Computed properties of Na3LuCl6 (R-3)

The starting structure is a calculated one from the Open Quantum Materials Database.

Method
Structure relaxed by PBEsol in the program GPAW. Also run on that structure: the hybrid HSE06 (VASP) and r2SCAN (VASP). Relaxed separately: the machine-learned potential PET-OMAD-S.

Computing times, on virtual CPUs of a shared Intel Xeon server
Method | k-points | One run
PBEsol (GPAW) | 4×4×4 | 3 min on 2 CPUs
r2SCAN (VASP) | 4×4×4 | not given
HSE06 (VASP) | 3×3×3 | not given
HSEsol (VASP) | 3×3×3 | not given
PET-OMAD-S | n/a | under 1 s on 1 CPU
One run is the wall time to compute the 10-atom cell from scratch, at fixed geometry with those k-points, plus any analysis of its bands, orbitals and charges, which differs between methods.

Structure
The crystal is trigonal (R-3). Its primitive cell in extended XYZ format, in Å:
10
Lattice="3.4998 2.0206 6.041 -3.4998 2.0206 6.041 0 -4.0412 6.041" pbc="T T T"
Na 0 0 0
Na 0 0 12.707
Na 0 0 5.416
Cl 2.053 0.149 7.52
Cl -2.053 -0.149 10.603
Cl -0.898 -1.852 7.52
Cl 0.898 1.852 10.603
Cl -1.155 1.704 7.52
Cl 1.155 -1.704 10.603
Lu 0 0 9.061

Na has 6 Cl at 2.74 to 2.94 Å; Lu has 6 Cl at 2.57 Å.

Properties
Property | Method and value
Band gap (eV) | PBEsol gives 5.32, HSE06 gives 6.87, r2SCAN gives 6.23
Formation energy (eV/atom) | PBEsol gives −2.035, PET-OMAD-S gives −1.894
Volume per atom (Å³) | PBEsol gives 25.63, PET-OMAD-S gives 25.67
Bulk modulus (GPa) | PBEsol gives 23, PET-OMAD-S gives 25
Harmonic-mean electron mass (m_e) | PBEsol gives 0.408, r2SCAN gives 0.429
Harmonic-mean hole mass (m_e) | PBEsol gives 1.11, r2SCAN gives 1.18
Shear modulus (GPa) | PBEsol gives 10, PET-OMAD-S gives 10

In PBEsol the gap is direct; the valence edge is mainly Cl p; the conduction edge is mainly Cl s and Na s.

Stability
At 0 K, PBEsol finds no imaginary vibration at the zone centre.